Trigonal Ta4B3 from first principles

Ta4B3 was derived from Ta4C3 (R3m) by replacing C by B.

How was it computed?
Structure relaxed by PBE in the program VASP. Relaxed separately: the machine-learned potential PET-OMAD-S.

Computing times, on virtual CPUs of a shared server
Method | k-points | One run
PBE (VASP) | 13×13×13 | 3.8 min on 4 CPUs
r2SCAN (VASP) | 13×13×13 | 11 min on 6 CPUs
PET-OMAD-S | n/a | under 1 s on 1 CPU
One run is the wall time to compute the 7-atom cell from scratch, at fixed geometry with those k-points, plus any analysis of its bands, orbitals and charges, which differs between methods.

The density of states is a broadened average over interpolated bands, and can be 20% or more from the value at the Fermi level itself.

What does the calculation predict?
Method | Formation energy (eV/atom) | Volume per atom (Å³) | Bulk modulus (GPa) | Density of states at E_F (states/eV per atom)
PBE | −0.498 | 13.36 | n/a | 0.50
PET-OMAD-S | −0.506 | 13.07 | 220 | n/a

It has no band gap in PBE, and the states at the Fermi level are mainly Ta d.

What is known of its stability?
At 0 K, PET-OMAD-S finds no imaginary vibration in a supercell of 28 atoms.

Where are the atoms?
The crystal is trigonal (R3m). Its primitive cell in POSCAR format:
Ta4B3
1.0
1.6319 2.8266 0
3.2638 0 0
0 1.8844 -10.1375
B Ta
3 4
Direct
0.9932 0.5034 0.5102
0.006 0.997 0.991
0.8337 0.0832 0.2495
0.2502 0.3749 0.1247
0.7516 0.6242 0.8726
0.58 0.21 0.63
0.4153 0.7924 0.3771